Relaxed structures: CoAg3C6N6

One point defect at a time was put into CoAg3C6N6: N-on-C antisite; Ag vacancy. The perfect cell has 32 atoms. Its lattice was held, and the atoms relaxed.

CoAg3C6N6 (P-31m), relaxed in r2SCAN:
{"group": "P-31m", "cell": {"a": 6.658, "c": 7.41}, "sites": [["Ag", "3f", 0, 0.5, 0], ["C", "6k", 0, 0.2218, 0.3463], ["Co", "1b", 0, 0, 0.5], ["N", "6k", 0, 0.3455, 0.2365]]}

CoAg3C6N6 (P-31m), relaxed in PBEsol:
{"group": "P-31m", "cell": {"a": 6.806, "c": 7.203}, "sites": [["Ag", "3f", 0, 0.5, 0], ["C", "6k", 0, 0.2145, 0.3431], ["Co", "1b", 0, 0, 0.5], ["N", "6k", 0, 0.3375, 0.2307]]}

A neutral N-on-C antisite in CoAg3C6N6 (P-31m), 32-atom cell, spin-polarized, relaxed in r2SCAN:
32
Lattice="6.6585 0 0 -3.3292 5.7664 0 0 0 14.8203" pbc="T T T"
N -0.845 1.96 1.595
N 2.485 3.807 1.595
N 2.638 0 1.86
C -0.581 1.259 2.486
C 2.749 4.508 2.486
N 2.358 0 2.923
Co 6.485 0 3.781
C 4.848 0 4.758
C 0.501 1.279 4.949
C 3.83 4.488 4.949
N 4.021 0 5.574
N 0.892 2.017 5.754
N 4.222 3.75 5.754
Ag 3.164 0 7.395
Ag 4.867 2.836 7.441
Ag 1.538 2.931 7.441
N 2.319 0 9.235
N 5.484 1.985 9.182
N 2.155 3.782 9.182
C 1.474 0 10.024
C 5.913 1.274 9.987
C 2.584 4.492 9.987
Co 6.642 0 11.133
C 5.124 0 12.198
C 0.734 1.272 12.263
C -2.595 4.494 12.263
N 4.22 0 12.922
N 1.196 1.978 13.057
N -2.133 3.789 13.057
Ag 3.219 0 14.693
Ag -1.468 2.845 14.716
Ag 1.862 2.922 14.716

A neutral N-on-C antisite in CoAg3C6N6 (P-31m), 32-atom cell, spin-polarized, relaxed in PBEsol:
32
Lattice="6.8059 0 0 -3.4029 5.894 0 0 0 14.4065" pbc="T T T"
N -0.828 1.978 1.522
N 2.575 3.916 1.522
N 2.484 0 1.765
C -0.534 1.253 2.392
C 2.869 4.641 2.392
N 2.096 0 2.812
Co 6.714 0 3.659
C 5.091 0 4.58
C 0.508 1.274 4.848
C 3.911 4.62 4.848
N 4.214 0 5.352
N 0.857 2.026 5.669
N 4.26 3.868 5.669
Ag 3.222 0 7.077
Ag 4.89 2.876 7.279
Ag 1.487 3.018 7.279
N 2.234 0 8.811
N 5.555 1.959 8.924
N 2.153 3.935 8.924
C 1.424 0 9.646
C 6.031 1.254 9.717
C 2.628 4.64 9.717
Co 0.005 0 10.827
C 5.353 0 11.947
C 0.799 1.251 11.925
C -2.604 4.643 11.925
N 4.468 0 12.704
N 1.291 1.953 12.714
N -2.112 3.941 12.714
Ag 3.302 0 14.331
Ag 1.961 2.937 14.311
Ag -1.442 2.957 14.311

A neutral Ag vacancy in CoAg3C6N6 (P-31m), 32-atom cell, spin-polarized, relaxed in r2SCAN:
31
Lattice="6.6585 0 0 -3.3292 5.7664 0 0 0 14.8203" pbc="T T T"
Ag -1.412 3.471 0.362
N 2.045 4.105 1.493
N -1.128 5.408 1.643
N -0.92 2.251 1.92
C 2.478 4.659 2.414
C -1.891 5.599 2.502
C -0.599 1.416 2.652
Co 3.321 5.745 3.684
C 3.999 4.376 4.77
C 1.845 5.733 4.842
C 0.791 1.151 4.906
N 4.402 3.649 5.578
N 1.04 5.683 5.674
N 1.191 1.82 5.763
Ag 4.921 2.729 7.326
Ag -0.012 5.652 7.423
Ag 1.714 2.729 7.517
N 5.444 1.821 9.08
N -1.064 5.684 9.171
N 2.232 3.65 9.265
C 5.843 1.151 9.937
C -1.869 5.734 10.002
C 2.635 4.377 10.073
Co 3.312 5.746 11.16
C 0.574 1.417 12.192
C 1.866 5.601 12.341
C -2.504 4.659 12.43
N 0.893 2.254 12.923
N 1.102 5.411 13.2
N -2.071 4.102 13.349
Ag 1.384 3.475 14.48

A neutral Ag vacancy in CoAg3C6N6 (P-31m), 32-atom cell, spin-polarized, relaxed in PBEsol:
31
Lattice="6.8059 0 0 -3.4029 5.894 0 0 0 14.4065" pbc="T T T"
Ag -1.395 3.49 0.302
N 2.034 4.195 1.491
N -1.242 5.338 1.595
N -0.883 2.22 1.773
C 2.503 4.789 2.377
C -2.014 5.614 2.432
C -0.569 1.388 2.523
Co 3.374 5.878 3.593
C 5.315 0.049 4.726
C 4.011 4.544 4.71
C 0.793 1.163 4.761
N 4.484 0.047 5.542
N 4.408 3.809 5.523
N 1.222 1.858 5.592
Ag 3.39 0.084 7.215
Ag 1.84 2.808 7.249
Ag 4.94 2.808 7.18
N 5.558 1.859 8.837
N 2.296 0.047 8.887
N 2.371 3.809 8.906
C 1.465 0.049 9.704
C 5.987 1.163 9.668
C 2.769 4.545 9.719
Co 3.406 5.878 10.837
C 0.544 1.389 11.905
C 1.988 5.616 11.997
C -2.529 4.788 12.052
N 0.858 2.221 12.656
N 1.216 5.34 12.834
N -2.06 4.194 12.938
Ag 1.369 3.492 14.126
